Relaxed structures: SiGe

In SiGe, one Ge atom in 16 was replaced by S, Sb or Bi. All runs used one cell of 32 atoms, in which the atoms and the lattice relaxed.

S substituting for Ge in SiGe (Imm2), 1 in 16, relaxed in PBEsol (GPAW):
32
Lattice="0 -6.7053 -6.5473 0 -6.8503 6.6942 -7.7937 6.7778 -0.0735" pbc="T T T"
Ge 0 -7.48 -4.836
Si -1.88 -4.248 -4.706
Si -5.921 -2.067 -4.291
Ge -5.91 1.977 -2.395
Ge -5.834 -4.885 -2.266
Ge -1.884 -4.801 -2.322
Ge -5.834 -2.426 -1.906
Ge -1.959 -9.204 -1.833
Ge -1.891 -2.322 -1.845
Si -3.946 0.914 -1.459
Si -3.847 -5.864 -1.385
Si 0 -5.886 -1.362
Si -3.912 -1.413 -0.961
Si -3.882 -8.191 -0.887
Si 0 -8.22 -0.901
Si 0 -1.356 -0.68
S 0 -11.223 0.664
Ge -3.829 1.351 0.928
Ge -3.964 -5.427 1.001
Ge 0 -5.383 1.003
Ge -3.83 -1.092 1.443
Ge -3.964 -7.87 1.516
Ge 0 -7.805 1.475
Si -5.914 -4.32 1.915
Si -5.809 2.316 1.912
Si -1.985 -4.462 1.986
Si -1.872 -2.139 2.329
Si -5.846 -1.988 2.38
Si -1.947 -8.766 2.454
Ge -1.96 -4.957 4.355
Ge -5.903 -2.395 4.776
Si 0 -5.923 5.367

Sb substituting for Ge in SiGe (Imm2), 1 in 16, relaxed in PBEsol (GPAW):
32
Lattice="0 -6.8545 -6.8587 0 -6.8327 6.837 -7.8647 6.8436 0.0108" pbc="T T T"
Sb 0 -5.619 -5.608
Si -2.092 -4.553 -4.571
Si -5.872 -2.272 -4.649
Ge -1.957 -9.01 -2.227
Ge -5.878 -4.666 -2.222
Ge -1.975 -4.646 -2.155
Ge -5.908 -2.167 -2.216
Ge -1.985 -2.153 -2.21
Ge -5.89 2.198 -2.144
Si -3.918 -8.023 -1.24
Si 0 -8.024 -1.241
Si -3.937 -5.654 -1.215
Si 0 -5.645 -1.219
Si -3.947 -1.179 -1.229
Si -3.928 1.189 -1.204
Ge -3.938 -8.094 1.189
Ge 0 -8.094 1.198
Ge -3.916 -5.609 1.208
Ge 0 -5.595 1.217
Ge 0 -1.439 1.159
Ge -3.926 -1.251 1.2
Ge -3.949 1.234 1.219
Si -1.975 -9.03 2.197
Si -1.967 -4.628 2.195
Si -1.993 -2.261 2.199
Si -5.889 -2.187 2.207
Si -5.898 2.216 2.206
Si -5.773 -4.542 2.276
Ge -1.987 -4.655 4.626
Ge -5.88 -2.142 4.638
Si 0 -5.675 5.484
Si 0 -8.042 5.574

Bi substituting for Ge in SiGe (Imm2), 1 in 16, relaxed in PBEsol (GPAW):
32
Lattice="0 -6.8635 -6.87 0 -6.8435 6.85 -7.8903 6.8535 0.01" pbc="T T T"
Bi 0 -5.628 -5.613
Si -5.888 -2.289 -4.664
Si -2.155 -4.516 -4.544
Ge -5.893 -4.686 -2.251
Ge -1.958 -9.034 -2.235
Ge -5.932 -2.18 -2.225
Ge -1.997 -2.151 -2.199
Ge -1.994 -4.645 -2.138
Ge -5.896 2.209 -2.128
Si -3.918 -8.037 -1.236
Si 0 -8.04 -1.236
Si -3.957 -5.665 -1.215
Si 0 -5.654 -1.223
Si -3.972 -1.183 -1.226
Si -3.933 1.189 -1.205
Ge 0 -1.519 1.145
Ge -3.959 -8.093 1.196
Ge 0 -8.104 1.213
Ge -3.935 -5.611 1.206
Ge 0 -5.602 1.215
Ge -3.931 -1.239 1.206
Ge -3.956 1.243 1.216
Si -1.997 -9.015 2.219
Si -1.979 -4.644 2.181
Si -2.002 -2.279 2.196
Si -5.893 -2.162 2.229
Si -5.911 2.209 2.191
Si -5.736 -4.506 2.316
Ge -1.997 -4.676 4.609
Ge -5.893 -2.141 4.661
Si 0 -5.699 5.42
Si 0 -8.057 5.588
